Relaxed structures: Hf2CN

In Hf2CN, one C atom in 8 was replaced by B or Cl. All runs used one cell of 32 atoms, in which the atoms and the lattice relaxed.

Hf2CN (P-1), relaxed in r2SCAN:
{"group": "P-1", "cell": {"a": 3.244, "b": 5.612, "c": 5.616, "alpha": 80.44, "beta": 73.22, "gamma": 89.97}, "sites": [["C", "2i", 0.3744, 0.1272, 0.2512], ["Hf", "1a", 0, 0, 0], ["Hf", "1e", 0.5, 0.5, 0], ["Hf", "2i", 0.2489, 0.7532, 0.5023], ["N", "2i", 0.1237, 0.3775, 0.7526]]}

Hf2CN (P-1), relaxed in PBE:
{"group": "P-1", "cell": {"a": 3.257, "b": 5.632, "c": 5.637, "alpha": 80.45, "beta": 73.22, "gamma": 89.98}, "sites": [["C", "2i", 0.3744, 0.1269, 0.2511], ["Hf", "1a", 0, 0, 0], ["Hf", "1e", 0.5, 0.5, 0], ["Hf", "2i", 0.2489, 0.753, 0.5022], ["N", "2i", 0.1238, 0.3772, 0.7525]]}

B substituting for C in Hf2CN (P-1), 1 in 8, relaxed in r2SCAN:
32
Lattice="4.4105 -1.6266 5.5431 5.3882 4.8762 0.0009 -6.3666 1.625 5.5394" pbc="T T T"
Hf 5.378 4.865 0.005
C 3.915 3.251 0.715
Hf 2.469 1.623 1.386
N 0.964 -0.007 2.107
N 0.959 3.262 2.105
Hf -0.487 1.623 2.767
Hf 4.903 3.247 2.774
N 3.454 4.869 3.445
N 3.438 1.635 3.453
Hf 1.946 -0.004 4.18
Hf -3.435 1.618 4.157
Hf 1.941 3.251 4.175
C 0.501 1.625 4.835
C 5.888 3.262 4.838
C 0.5 4.863 4.835
Hf -0.976 0 5.544
Hf -0.98 3.251 5.539
Hf 4.402 1.634 5.551
C -2.45 1.619 6.242
C 2.922 0 6.255
C 2.926 3.255 6.25
Hf 1.486 1.624 6.912
Hf 6.877 3.247 6.908
Hf 1.484 4.88 6.906
N -0.013 -0.013 7.622
N -0.012 3.258 7.62
Hf -1.47 1.627 8.303
Hf 3.92 3.252 8.315
N 2.485 1.621 8.985
N 2.462 4.872 8.979
Hf 0.978 3.259 9.704
B -0.486 1.623 10.38

B substituting for C in Hf2CN (P-1), 1 in 8, relaxed in PBE:
32
Lattice="4.4269 -1.6327 5.5631 5.4079 4.8947 0.0012 -6.39 1.6316 5.5593" pbc="T T T"
Hf 5.396 4.881 0.007
C 3.93 3.263 0.716
Hf 2.479 1.629 1.395
N 0.968 -0.007 2.111
N 0.964 3.274 2.11
Hf -0.489 1.63 2.778
Hf 4.921 3.26 2.785
N 3.451 1.64 3.467
N 3.465 4.889 3.46
Hf 1.953 -0.003 4.194
Hf -3.444 1.621 4.171
Hf 1.949 3.263 4.189
C 0.502 1.631 4.854
C 5.909 3.273 4.857
C 0.5 4.884 4.854
Hf -0.979 0 5.563
Hf 4.416 1.643 5.572
Hf -0.983 3.263 5.559
C 2.935 0.001 6.275
C -2.459 1.626 6.263
C 2.939 3.268 6.271
Hf 1.491 1.63 6.938
Hf 6.901 3.26 6.934
Hf 1.488 4.898 6.932
N -0.012 -0.011 7.649
N -0.011 3.27 7.647
Hf -1.476 1.633 8.329
Hf 3.935 3.264 8.345
N 2.492 1.628 9.02
N 2.471 4.892 9.014
Hf 0.985 3.275 9.737
B -0.488 1.63 10.418

Cl substituting for C in Hf2CN (P-1), 1 in 8, relaxed in r2SCAN:
32
Lattice="4.4441 -1.6349 5.5824 5.4218 4.9082 0.0089 -6.3963 1.6337 5.5638" pbc="T T T"
Hf 5.31 4.77 0.104
C 3.908 3.238 0.723
Hf 2.571 1.66 1.581
N 0.973 0.014 2.096
N 0.974 3.261 2.091
Hf -0.471 1.653 2.765
Hf 4.94 3.288 2.822
N 3.492 1.626 3.528
N 3.486 4.87 3.461
Hf -3.285 1.449 4.142
Hf 1.956 0.022 4.226
Hf 1.939 3.252 4.216
C 0.503 1.635 4.867
C 5.94 3.244 4.88
C 0.501 4.931 4.86
Hf -0.978 3.256 5.546
Hf -0.96 0.012 5.57
Hf 4.295 1.782 5.626
C -2.492 1.642 6.221
C 2.981 0.004 6.292
C 2.937 3.292 6.308
Hf 6.891 3.27 6.935
Hf 1.491 4.894 6.914
Hf 1.477 1.632 6.98
N 0.003 0.012 7.686
N -0.008 3.25 7.702
Hf -1.55 1.594 8.153
Hf 3.979 3.274 8.386
N 2.521 4.961 9.047
N 2.464 1.635 9.051
Hf 1.144 3.45 9.701
Cl -0.444 1.637 10.43

Cl substituting for C in Hf2CN (P-1), 1 in 8, relaxed in PBE:
32
Lattice="4.4618 -1.6415 5.6045 5.4433 4.9283 0.0091 -6.4217 1.6406 5.5858" pbc="T T T"
Hf 5.333 4.792 0.105
C 3.924 3.251 0.724
Hf 2.577 1.666 1.589
N 0.977 0.013 2.104
N 0.978 3.275 2.099
Hf -0.472 1.659 2.776
Hf 4.96 3.301 2.834
N 3.506 1.634 3.544
N 3.501 4.888 3.477
Hf 1.965 0.022 4.243
Hf -3.3 1.455 4.153
Hf 1.948 3.265 4.233
C 0.503 1.642 4.888
C 5.962 3.259 4.9
C 0.502 4.951 4.881
Hf -0.963 0.01 5.591
Hf 4.314 1.788 5.649
Hf -0.983 3.27 5.568
C -2.501 1.649 6.245
C 2.993 0.003 6.316
C 2.947 3.307 6.332
Hf 1.496 4.917 6.942
Hf 1.484 1.639 7.008
Hf 6.919 3.283 6.964
N 0.003 0.013 7.713
N -0.009 3.264 7.729
Hf -1.554 1.601 8.189
Hf 3.995 3.288 8.418
N 2.473 1.642 9.088
N 2.533 4.981 9.084
Hf 1.147 3.465 9.736
Cl -0.441 1.644 10.473
